Crystal record: SrLaS2F (P4/nmm)

SrLaS2F was modelled from BaLaS2F (P4/nmm) by replacing Ba by Sr.

We optimised the atoms and lattice with plane-wave HSE06 in our DFT code, keeping the symmetry. For comparison we relaxed it with r2SCAN (our DFT code).

Computing times, on virtual CPUs of a shared AMD EPYC server
Method | k-points | One run
HSE06 (our DFT code) | 6×6×2 | 76 s on 2 CPUs
r2SCAN (our DFT code) | 6×6×2 | 32 s on 1 CPU
r2SCAN+SOC (our DFT code) | 6×6×2 | 2.1 min on 1 CPU
HISS+SOC (our DFT code) | 4×4×1 | 4.2 min on 2 CPUs
One run is the wall time to compute the 10-atom cell from scratch, at fixed geometry with those k-points, plus any analysis of its bands, orbitals and charges, which differs between methods. Semilocal runs correct the energies, forces and stresses of HISS+SOC (our DFT code) for a coarse k-mesh, and a single run's time leaves them out.

A machine-learned potential finds that this structure, once disturbed, distorts and gains at least 38 meV per atom. The formation energy's elemental references include the S8 molecule.

The crystal is tetragonal (P4/nmm). Its primitive cell in JSON:
{"lattice_angstrom": [[0.0, 0.0, 4.115], [-4.115, 0.0, 0.0], [0.0, -14.3447, 0.0]], "species": ["F", "F", "S", "S", "S", "S", "Sr", "Sr", "La", "La"], "fractional": [[0.0, 0.0, 0.0], [0.5, 0.5, 0.0], [0.5, 0.0, 0.408], [0.0, 0.5, 0.592], [0.5, 0.0, 0.8086], [0.0, 0.5, 0.1914], [0.5, 0.0, 0.0976], [0.0, 0.5, 0.9024], [0.5, 0.0, 0.6276], [0.0, 0.5, 0.3724]]}

At 0 K, HSE06 finds a vibration that is very soft or unstable.

Property | Method and value
Band gap (eV) | HSE06 gives 1.15, r2SCAN gives 0.70
Formation energy (eV/atom) | HSE06 gives −2.819, r2SCAN gives −2.958
Volume per atom (Å³) | HSE06 gives 24.29, r2SCAN gives 24.30
Harmonic-mean electron mass (m_e) | r2SCAN gives 0.485

In HSE06 the gap is direct. Local-orbital vdW-DF-cx in the program SIESTA disagrees on the band gap, giving 0.20 eV. PBEsol in our DFT code disagrees on the band gap, giving 0.20 eV. WC in the program GPAW has no result, as it didn't converge within the allowed steps.